Relaxed structures: MgBeZnTe3

In MgBeZnTe3, every Mg atom was replaced by Ca or Hg. Each began in the structure of MgBeZnTe3, and the atoms and the lattice relaxed within its symmetry.

MgBeZnTe3 (P3m1), relaxed in r2SCAN (our DFT code):
{"group": "P3m1", "cell": {"a": 4.278, "c": 10.679}, "sites": [["Be", "1b", "1/3", "2/3", 0.8287], ["Mg", "1c", "2/3", "1/3", 0.1646], ["Te", "1a", 0, 0, 0.7602], ["Te", "1b", "1/3", "2/3", 0.0576], ["Te", "1c", "2/3", "1/3", 0.4254], ["Zn", "1a", 0, 0, 0.5135]]}

MgBeZnTe3 (P3m1), relaxed in PBEsol (our DFT code):
{"group": "P3m1", "cell": {"a": 4.238, "c": 10.634}, "sites": [["Be", "1b", "1/3", "2/3", 0.8273], ["Mg", "1c", "2/3", "1/3", 0.1654], ["Te", "1a", 0, 0, 0.7607], ["Te", "1b", "1/3", "2/3", 0.0553], ["Te", "1c", "2/3", "1/3", 0.4266], ["Zn", "1a", 0, 0, 0.5147]]}

MgBeZnTe3 (P3m1), relaxed in LDA (GPAW):
{"group": "P3m1", "cell": {"a": 4.187, "c": 10.508}, "sites": [["Be", "1b", "1/3", "2/3", 0.8268], ["Mg", "1c", "2/3", "1/3", 0.1661], ["Te", "1a", 0, 0, 0.7599], ["Te", "1b", "1/3", "2/3", 0.0555], ["Te", "1c", "2/3", "1/3", 0.4274], ["Zn", "1a", 0, 0, 0.5144]]}

MgBeZnTe3 (P3m1), relaxed in HSE12s (our DFT code):
{"group": "P3m1", "cell": {"a": 4.277, "c": 10.687}, "sites": [["Be", "1b", "1/3", "2/3", 0.8295], ["Mg", "1c", "2/3", "1/3", 0.1637], ["Te", "1a", 0, 0, 0.7618], ["Te", "1b", "1/3", "2/3", 0.0572], ["Te", "1c", "2/3", "1/3", 0.4241], ["Zn", "1a", 0, 0, 0.5138]]}

CaBeZnTe3 (P3m1), unstable to distortion according to a learned potential, relaxed in PBEsol (our DFT code):
{"group": "P3m1", "cell": {"a": 4.261, "c": 11.334}, "sites": [["Be", "1b", "1/3", "2/3", 0.8184], ["Ca", "1c", "2/3", "1/3", 0.172], ["Te", "1a", 0, 0, 0.7575], ["Te", "1b", "1/3", "2/3", 0.0324], ["Te", "1c", "2/3", "1/3", 0.4428], ["Zn", "1a", 0, 0, 0.5269]]}

CaBeZnTe3 (P3m1), unstable to distortion according to a learned potential, relaxed in HSE12s (our DFT code):
{"group": "P3m1", "cell": {"a": 4.331, "c": 11.391}, "sites": [["Be", "1b", "1/3", "2/3", 0.8201], ["Ca", "1c", "2/3", "1/3", 0.1703], ["Te", "1a", 0, 0, 0.7583], ["Te", "1b", "1/3", "2/3", 0.0335], ["Te", "1c", "2/3", "1/3", 0.4416], ["Zn", "1a", 0, 0, 0.5262]]}

CaBeZnTe3 (P3m1), unstable to distortion according to a learned potential, relaxed in HSE06 (VASP):
{"group": "P3m1", "cell": {"a": 4.324, "c": 11.396}, "sites": [["Be", "1b", "1/3", "2/3", 0.8197], ["Ca", "1c", "2/3", "1/3", 0.1705], ["Te", "1a", 0, 0, 0.7582], ["Te", "1b", "1/3", "2/3", 0.0332], ["Te", "1c", "2/3", "1/3", 0.4419], ["Zn", "1a", 0, 0, 0.5264]]}

HgBeZnTe3 (P3m1), relaxed in r2SCAN (our DFT code):
{"group": "P3m1", "cell": {"a": 4.316, "c": 10.694}, "sites": [["Be", "1b", "1/3", "2/3", 0.8268], ["Hg", "1c", "2/3", "1/3", 0.1689], ["Te", "1a", 0, 0, 0.7597], ["Te", "1b", "1/3", "2/3", 0.0533], ["Te", "1c", "2/3", "1/3", 0.4287], ["Zn", "1a", 0, 0, 0.5125]]}

HgBeZnTe3 (P3m1), relaxed in PBEsol (our DFT code):
{"group": "P3m1", "cell": {"a": 4.279, "c": 10.592}, "sites": [["Be", "1b", "1/3", "2/3", 0.826], ["Hg", "1c", "2/3", "1/3", 0.1686], ["Te", "1a", 0, 0, 0.7608], ["Te", "1b", "1/3", "2/3", 0.0531], ["Te", "1c", "2/3", "1/3", 0.4287], ["Zn", "1a", 0, 0, 0.5128]]}

HgBeZnTe3 (P3m1), relaxed in LDA (GPAW):
{"group": "P3m1", "cell": {"a": 4.227, "c": 10.464}, "sites": [["Be", "1b", "1/3", "2/3", 0.8255], ["Hg", "1c", "2/3", "1/3", 0.1692], ["Te", "1a", 0, 0, 0.76], ["Te", "1b", "1/3", "2/3", 0.0533], ["Te", "1c", "2/3", "1/3", 0.4295], ["Zn", "1a", 0, 0, 0.5125]]}

HgBeZnTe3 (P3m1), relaxed in HSE12s (our DFT code):
{"group": "P3m1", "cell": {"a": 4.321, "c": 10.68}, "sites": [["Be", "1b", "1/3", "2/3", 0.8279], ["Hg", "1c", "2/3", "1/3", 0.1669], ["Te", "1a", 0, 0, 0.7616], ["Te", "1b", "1/3", "2/3", 0.054], ["Te", "1c", "2/3", "1/3", 0.427], ["Zn", "1a", 0, 0, 0.5126]]}

HgBeZnTe3 (P3m1), relaxed in HSE06 (VASP):
{"group": "P3m1", "cell": {"a": 4.319, "c": 10.683}, "sites": [["Be", "1b", "1/3", "2/3", 0.8275], ["Hg", "1c", "2/3", "1/3", 0.1672], ["Te", "1a", 0, 0, 0.7614], ["Te", "1b", "1/3", "2/3", 0.0536], ["Te", "1c", "2/3", "1/3", 0.4275], ["Zn", "1a", 0, 0, 0.5129]]}
